Computed properties of La9Pd4Pt2 (P1)

This crystal was derived from La3Pt2 (R-3) by replacing 66.7% of the Pt by Pd in an ordered pattern.

Method
VASP relaxed the cell in r2SCAN, with PBE PAW potentials (Pd, La, Pt), a 450 eV cutoff, Gaussian smearing of 0.1 eV. A copy was also relaxed with PBEsol (VASP) and the machine-learned potential SevenNet-l3i5.

Computing times, on virtual CPUs of a shared server
Method | k-points | One run
r2SCAN (VASP) | 4×4×4 | not given
r2SCAN (GPAW) | 4×4×4 | 4.3 h on 8 CPUs
PBEsol (VASP) | 4×4×4 | not given
rSCAN (VASP) | 4×4×4 | not given
SevenNet-l3i5 | n/a | under 1 s on 1 CPU
One run is the wall time to compute the 15-atom cell from scratch, at fixed geometry with those k-points, plus any analysis of its bands, orbitals and charges, which differs between methods.

The density of states is a broadened average over interpolated bands, and can be 20% or more from the value at the Fermi level itself.

Structure
Triclinic, P1 (No. 1), with a = 7.818 Å, b = 7.843 Å, c = 7.870 Å, α = 71.3°, β = 71.5°, γ = 71.6°
La (0.999, 0.999, 0.000), (0.202, 0.204, 0.204), (0.804, 0.799, 0.797), (0.390, 0.664, 0.164), (0.668, 0.165, 0.394), (0.165, 0.390, 0.669), (0.610, 0.336, 0.826), (0.331, 0.831, 0.612), (0.835, 0.605, 0.332)
Pd (0.040, 0.841, 0.411), (0.837, 0.412, 0.041), (0.413, 0.039, 0.844), (0.587, 0.957, 0.159)
Pt (0.956, 0.168, 0.587), (0.163, 0.590, 0.958)

Properties
Formation energy (eV/atom): r2SCAN gives −0.819, PBEsol gives −0.715, SevenNet-l3i5 gives −0.785
Volume per atom (Å³): r2SCAN gives 28.08, PBEsol gives 26.72, SevenNet-l3i5 gives 28.30
Bulk modulus (GPa): SevenNet-l3i5 gives 46
Density of states within 0.4 eV of E_F (states/eV per atom): r2SCAN gives 0.96, PBEsol gives 1.01

It has no band gap in r2SCAN.

Stability
At 0 K, SevenNet-l3i5 finds no imaginary vibration at the zone centre.